Cr3NiAl2C (Fd-3m)

The starting structure is that of Ti3NiAl2C (Fd-3m), with Ti replaced by Cr.

VASP relaxed the atoms and the lattice in PBE, with PBE PAW potentials (C, Al, Cr_pv, Ni_pv), a 520 eV cutoff, Gaussian smearing of 0.1 eV and 4×4×4 k-points along the computed cell's own vectors. The spins are collinear and spin–orbit coupling is left out, so no moment has an orbital part. An atom's moment is the part within a sphere round it, so the atoms' moments needn't add up to the cell's. In a test, such moments on V to Ni lay typically 0.2 to 0.4 μB from measured ordered moments. In a test, a search of spin orders like the one below ended with antiparallel spins for three in four known antiferromagnets, and with parallel ones for seven in eight ferromagnets.

Computing times, on virtual CPUs of a shared Intel Xeon server
Method | k-points | Work | Runs | Total CPU time
PBE (VASP) | 4×4×4 | 1 cell of 28 atoms, relaxed | 5 | 3.8 h
A total includes any relaxation, mostly from another method's geometry, and further runs for band edges, spin states, other properties or references, whose cells and meshes can differ.

The PBE formation energy is against the pure elements, each relaxed by the same method, and has no fitted corrections. In a test on known compounds, such values lay typically 0.05 eV per atom from measured enthalpies, and over 0.18 in one case of ten. It doesn't show whether the crystal is stable against other compounds.

The crystal is cubic, Fd-3m (No. 227, origin choice 1), with a = 10.842 Å. These and the sites are of the conventional cell, and the computed one has 28 atoms.

Element | Site | Position | Spin moment in PBE (μB)
C | 16d | 0.1250, 0.1250, 0.6250 | −0.06
Al | 32e | 0.1619, 0.1619, 0.3381 | −0.03
Cr | 48f | 0, 0, 0.3161 | 1.13
Ni | 16c | 0.1250, 0.1250, 0.1250 | 0.17

Property | Method and value
Net spin moment of the 28-atom cell | PBE gives 13.80 μB
Formation energy | PBE gives −0.213 eV/atom
Volume | PBE gives 11.38 Å³ per atom

In PBE the state given has parallel spins, and no gap or one of under 0.1 eV. Its spins started with sizes of 3 μB on Cr and 1.5 μB on Ni. The crystal was first relaxed from a start with parallel spins, and two other patterns of signs were then tried at that geometry. The first state is the one given. The nearest other had antiparallel spins that don't cancel, with a net moment of 11.74 μB for this cell, and lay 9 meV per atom of Cr above it. So small a difference leaves the true order open. The relaxation kept the symmetry of the atoms and their starting spins. Any distortions of under 0.02 Å were then averaged out.